Ru2Co2Ni (I4mm)

This crystal was modelled from Ru2Co2Cu (I4mm; itself made from Co by substitution) by replacing Cu by Ni.

How was it computed?
Structure relaxed by PBEsol in our DFT code. Also run on that structure: MGGAC (VASP). Relaxed separately: the machine-learned potential PET-OMat-S.

Computing times, on virtual CPUs of a shared AMD EPYC server
Method | k-points | One run
PBEsol (our DFT code) | 14×14×14 | 2.9 min on 1 CPU
MGGAC (VASP) | 14×14×14 | not given
r2SCAN (our DFT code) | 14×14×14 | 2.8 min on 1 CPU
PET-OMat-S | n/a | under 1 s on 1 CPU
PBEsol+DMFT (w2dynamics) | 16×16×16 | not given
One run is the wall time to compute the 5-atom cell from scratch, at fixed geometry with those k-points, plus any analysis of its bands, orbitals and charges, which differs between methods. DMFT's k-points and times are for primitive cells, which can have fewer atoms, and one run covers its bands and all the iterations of its loop.

MGGAC is a meta-GGA whose exchange comes from a model hole and depends on the kinetic energy density alone. Bulk Ru2Co2Ni was computed with parallel spins. At its relaxed geometry under PBEsol, one antiparallel start ends within 15 meV per magnetic atom, so the true order is left open.

Where are the atoms?
The crystal is tetragonal (I4mm). Its primitive cell in extended XYZ format, in Å:
5
Lattice="0 -2.5518 0 -2.5518 0 0 1.2759 -1.2759 -8.8384" pbc="T T T"
Co -1.276 -1.276 -8.824
Co 0 -2.552 -3.549
Ni -1.276 -1.276 -5.247
Ru -1.276 -1.276 -1.831
Ru 0 -2.552 -7.064

What is known of its stability?
At 0 K, PBEsol finds no imaginary vibration at the zone centre. In PBEsol it is unstable against its elements.

What does the calculation predict?
Property | Method and value
Formation energy (eV/atom) | PBEsol gives 0.150, PET-OMat-S gives 0.159
Spin moment per atom (μB) | PBEsol gives 0.30, MGGAC gives 1.00
Volume per atom (Å³) | PBEsol gives 11.51, PET-OMat-S gives 11.94
Bulk modulus (GPa) | PBEsol gives 253, PET-OMat-S gives 200

It has no band gap in PBEsol, and the states at the Fermi level are mainly Co d and Ru d. With 19×19×19 k-points in place of 14×14×14, PBEsol gives a spin moment per atom of 0.37 μB. The hybrid HSE06 in our DFT code has no result, as it relaxes the crystal to another structure. Dynamical mean-field theory (PBEsol+DMFT in w2dynamics; U = 7.3 eV and J = 0.88 eV on Co d; U = 8.5 eV and J = 0.93 eV on Ni d; U = 4.7 eV and J = 0.62 eV on Ru d) describes the paramagnet at 600 K. Such results depend on U and J. The paramagnet is a Fermi liquid. It has a mass enhancement of 1.6 and no large unscreened d moment.